Crystal record: Sc4In2GaN7 (I4mm)

The starting structure is that of ScN (Fm-3m), with 2/7 of the Sc replaced by In and 1/7 of the Sc replaced by Ga in one ordered arrangement.

How was it computed?
The geometry is from r2SCAN (VASP, 520 eV cutoff) under symmetry constraints. Values from PBEsol (VASP) and the machine-learned potential PET-OMAD-S follow a separate relaxation.

Computing times, on virtual CPUs of a shared Intel Xeon server
Method | k-points | One run
r2SCAN (VASP) | 8×8×8 | 4 min on 4 CPUs
PBEsol (VASP) | 8×8×8 | 3.8 min on 2 CPUs
PET-OMAD-S | n/a | under 1 s on 1 CPU
One run is the wall time to compute the 14-atom cell from scratch, at fixed geometry with those k-points, plus any analysis of its bands, orbitals and charges, which differs between methods.

What does the calculation predict?
Band gap (eV): r2SCAN gives 0.61, PBEsol gives 0.12
Formation energy (eV/atom): r2SCAN gives −1.232, PBEsol gives −1.128, PET-OMAD-S gives −1.127
Volume per atom (Å³): r2SCAN gives 11.60, PBEsol gives 11.41, PET-OMAD-S gives 11.38
Harmonic-mean electron mass (m_e): r2SCAN gives 0.297
Harmonic-mean hole mass (m_e): r2SCAN gives 0.76

In r2SCAN the gap is indirect; the valence edge is mainly N p; the conduction edge is mainly Sc d.

What is known of its stability?
At 0 K, PET-OMAD-S finds it unstable, with imaginary vibration at the zone centre (down to 99i cm⁻¹).

Where are the atoms?
The crystal is tetragonal (I4mm). Its primitive cell in extended XYZ format, in Å:
14
Lattice="0 2.2684 -2.2684 0 2.2684 2.2684 15.7791 0 -2.2684" pbc="T T T"
N 2.292 2.268 -2.268
N 4.494 2.268 0
N 6.89 2.268 -2.268
N 9.019 2.268 0
N 11.122 2.268 -2.268
N 13.497 2.268 0
N 0.067 2.268 0
Sc 0.019 2.268 -2.268
Sc 2.278 2.268 0
Sc 4.531 2.268 -2.268
Sc 11.135 2.268 0
Ga 9.023 2.268 -2.268
In 6.827 2.268 0
In 13.48 2.268 -2.268

Sc has 6 N at 2.12 to 2.36 Å; In has 6 N at 2.19 to 2.37 Å; Ga has 6 N at 2.10 to 2.27 Å.